Relaxed structures: La2Ni3Si2

The outermost plane of Ni on both faces of a (001) film of La2Ni3Si2 was replaced by Cu, Pd or Pt. The film has 14 atoms in its cell. They relaxed, at the in-plane lattice that an earlier step gave it.

A (001) film of La2Ni3Si2, about 12 Å thick (on the ordered crystal's own axes), relaxed in PBEsol:
14
Lattice="5.7838 0 0 -1.1995 3.5265 0 0 0 23.969" pbc="T T F"
Ni 0.949 2.29 6.729
La 3.831 1.303 7.341
Si 0.995 0.339 7.824
Ni 1.3 2.409 9.087
Si 2.561 0.871 10.282
La 4.23 3.406 10.497
Ni 1.551 2.495 11.563
Ni 3.588 1.22 12.406
La 0.909 0.309 13.472
Si 2.578 2.844 13.687
Ni 3.839 1.306 14.882
Si 4.144 3.377 16.145
La 1.308 2.412 16.628
Ni 4.19 1.425 17.24

A (001) film of La2Ni3Si2, about 12 Å thick (on the ordered crystal's own axes), relaxed in r2SCAN:
14
Lattice="5.7838 0 0 -1.1995 3.5265 0 0 0 23.969" pbc="T T F"
Ni 0.988 2.303 6.685
La 3.877 1.319 7.239
Si 1.045 0.355 7.781
Ni 1.332 2.42 9.057
Si 2.584 0.879 10.262
La 4.259 3.416 10.472
Ni 1.568 2.501 11.548
Ni 3.571 1.215 12.421
La 0.88 0.299 13.497
Si 2.555 2.836 13.707
Ni 3.807 1.295 14.912
Si 4.094 3.36 16.188
La 1.262 2.396 16.73
Ni 4.151 1.412 17.284

A (001) film of La2Ni3Si2, about 12 Å thick (on the ordered crystal's own axes), with Cu for the outermost Ni, relaxed in PBEsol:
14
Lattice="5.7838 0 0 -1.1995 3.5265 0 0 0 23.5108" pbc="T T F"
Cu 1.096 2.34 6.436
La 3.975 1.352 7.179
Si 1.09 0.371 7.686
Ni 1.299 2.409 8.844
Si 2.567 0.873 10.031
La 4.221 3.403 10.274
Ni 1.555 2.496 11.333
Ni 3.584 1.219 12.178
La 0.918 0.312 13.237
Si 2.572 2.842 13.48
Ni 3.84 1.306 14.667
Si 4.049 3.344 15.825
La 1.164 2.363 16.332
Cu 4.043 1.375 17.075

A (001) film of La2Ni3Si2, about 12 Å thick (on the ordered crystal's own axes), with Cu for the outermost Ni, relaxed in r2SCAN:
14
Lattice="5.7838 0 0 -1.1995 3.5265 0 0 0 23.5108" pbc="T T F"
Cu 1.156 2.36 6.392
La 4.036 1.373 7.08
Si 1.15 0.391 7.653
Ni 1.339 2.423 8.808
Si 2.597 0.883 10.004
La 4.257 3.415 10.249
Ni 1.576 2.503 11.316
Ni 3.563 1.212 12.194
La 0.882 0.3 13.262
Si 2.542 2.832 13.507
Ni 3.8 1.293 14.702
Si 3.989 3.324 15.858
La 1.103 2.342 16.431
Cu 3.983 1.355 17.119

A (001) film of La2Ni3Si2, about 12 Å thick (on the ordered crystal's own axes), with Pd for the outermost Ni, relaxed in PBEsol:
14
Lattice="5.7838 0 0 -1.1995 3.5265 0 0 0 23.5108" pbc="T T F"
Pd 0.966 2.296 6.278
La 3.885 1.321 7.155
Si 1.005 0.342 7.642
Ni 1.292 2.407 8.85
Si 2.57 0.874 10.039
La 4.234 3.407 10.286
Ni 1.565 2.5 11.321
Ni 3.574 1.215 12.189
La 0.905 0.308 13.225
Si 2.569 2.841 13.472
Ni 3.847 1.308 14.661
Si 4.134 3.373 15.869
La 1.254 2.394 16.356
Pd 4.173 1.419 17.233

A (001) film of La2Ni3Si2, about 12 Å thick (on the ordered crystal's own axes), with Pd for the outermost Ni, relaxed in r2SCAN:
14
Lattice="5.7838 0 0 -1.1995 3.5265 0 0 0 23.5108" pbc="T T F"
Pd 0.998 2.307 6.21
La 3.933 1.338 7.069
Si 1.048 0.357 7.597
Ni 1.307 2.412 8.818
Si 2.591 0.881 10.014
La 4.262 3.417 10.261
Ni 1.588 2.507 11.304
Ni 3.551 1.208 12.207
La 0.877 0.298 13.25
Si 2.548 2.834 13.497
Ni 3.832 1.303 14.693
Si 4.091 3.359 15.914
La 1.206 2.377 16.442
Pd 4.141 1.409 17.301

A (001) film of La2Ni3Si2, about 12 Å thick (on the ordered crystal's own axes), with Pt for the outermost Ni, relaxed in PBEsol:
14
Lattice="5.7838 0 0 -1.1995 3.5265 0 0 0 23.5108" pbc="T T F"
Pt 0.946 2.289 6.323
La 3.823 1.3 7.058
Si 0.966 0.329 7.627
Ni 1.277 2.402 8.891
Si 2.551 0.868 10.052
La 4.217 3.401 10.268
Ni 1.55 2.494 11.342
Ni 3.589 1.221 12.168
La 0.922 0.314 13.243
Si 2.588 2.847 13.459
Ni 3.862 1.314 14.619
Si 4.173 3.387 15.883
La 1.316 2.415 16.453
Pt 4.193 1.426 17.187

A (001) film of La2Ni3Si2, about 12 Å thick (on the ordered crystal's own axes), with Pt for the outermost Ni, relaxed in r2SCAN:
14
Lattice="5.7838 0 0 -1.1995 3.5265 0 0 0 23.5108" pbc="T T F"
Pt 0.996 2.306 6.271
La 3.89 1.323 6.941
Si 1.028 0.35 7.586
Ni 1.295 2.408 8.868
Si 2.572 0.875 10.032
La 4.245 3.411 10.241
Ni 1.566 2.5 11.329
Ni 3.573 1.215 12.182
La 0.894 0.304 13.27
Si 2.567 2.84 13.478
Ni 3.844 1.307 14.643
Si 4.111 3.366 15.924
La 1.249 2.392 16.57
Pt 4.143 1.409 17.24
